Cu2SnTe2S (Cc)

This crystal was modelled from Cu2SnS3 (Cc) by replacing 66.7% of the S by Te in an ordered pattern.

Structure relaxed by PBEsol in the program GPAW. Relaxed separately: the machine-learned potential SevenNet-0 and r2SCAN (VASP).

Computing times, on virtual CPUs of a shared Intel Xeon server
Method | k-points | One run
PBEsol (GPAW) | 6×6×5 | 2.6 min on 8 CPUs
r2SCAN (VASP) | 6×6×5 | not given
SevenNet-0 | n/a | under 1 s on 1 CPU
One run is the wall time to compute the 12-atom cell from scratch, at fixed geometry with those k-points, plus any analysis of its bands, orbitals and charges, which differs between methods.

The formation energy's elemental references include the S8 molecule.

Method | Formation energy (eV/atom) | Volume per atom (Å³) | Bulk modulus (GPa)
PBEsol | −0.178 | 24.80 | n/a
SevenNet-0 | −0.211 | 26.22 | 48
r2SCAN | n/a | 25.46 | n/a

It has no band gap in PBEsol.

At 0 K, SevenNet-0 finds no imaginary vibration at the zone centre. Its PBEsol energy of mixing from Cu2SnS3 and Cu2SnTe3 in the Cc structure is +16 meV/atom.

The crystal is monoclinic (Cc). Its primitive cell in POSCAR format:
Cu2SnTe2S
1.0
3.5538 -6.2125 -0.0046
3.5538 6.2125 -0.0046
-2.3831 0 6.7437
Te S Cu Sn
4 2 4 2
Direct
0.5408 0.7395 0.8979
0.7395 0.5408 0.3979
0.3624 0.9014 0.3742
0.9014 0.3624 0.8742
0.1697 0.0164 0.8722
0.0164 0.1697 0.3723
0.9582 0.0915 0.037
0.0915 0.9582 0.537
0.7759 0.2289 0.4977
0.2289 0.7759 0.9977
0.5503 0.3707 0.9802
0.3707 0.5503 0.4802

Sn has 1 S at 2.47 and 3 Te at 2.77 to 2.83 Å.